Relaxed structures: Y3GaN4

Hydrostatic pressure was applied to Y3GaN4. The atoms and the lattice relaxed at each pressure.

Y3GaN4 (P3m1), at 4 GPa, relaxed in PBE (VASP):
{"group": "P3m1", "cell": {"a": 3.782, "c": 10.298}, "sites": [["Ga", "1b", "1/3", "2/3", 0.5], ["N", "1b", "1/3", "2/3", 0.2033], ["N", "1b", "1/3", "2/3", 0.6895], ["N", "1c", "2/3", "1/3", 0.4724], ["N", "1c", "2/3", "1/3", 0.9427], ["Y", "1b", "1/3", "2/3", 0.9827], ["Y", "1c", "2/3", "1/3", 0.2502], ["Y", "1c", "2/3", "1/3", 0.7191]]}

Y3GaN4 (P3m1), at 8 GPa, relaxed in PBE (VASP):
{"group": "P3m1", "cell": {"a": 3.814, "c": 9.724}, "sites": [["Ga", "1b", "1/3", "2/3", 0.4905], ["N", "1b", "1/3", "2/3", 0.2111], ["N", "1b", "1/3", "2/3", 0.6973], ["N", "1c", "2/3", "1/3", 0.4723], ["N", "1c", "2/3", "1/3", 0.9551], ["Y", "1b", "1/3", "2/3", 0.9771], ["Y", "1c", "2/3", "1/3", 0.2412], ["Y", "1c", "2/3", "1/3", 0.7155]]}

Y3GaN4 (P3m1), at 16 GPa, relaxed in PBE (VASP):
{"group": "P3m1", "cell": {"a": 3.805, "c": 9.255}, "sites": [["Ga", "1b", "1/3", "2/3", 0.4703], ["N", "1b", "1/3", "2/3", 0.2299], ["N", "1b", "1/3", "2/3", 0.7095], ["N", "1c", "2/3", "1/3", 0.47], ["N", "1c", "2/3", "1/3", 0.9698], ["Y", "1b", "1/3", "2/3", 0.9701], ["Y", "1c", "2/3", "1/3", 0.2317], ["Y", "1c", "2/3", "1/3", 0.7085]]}
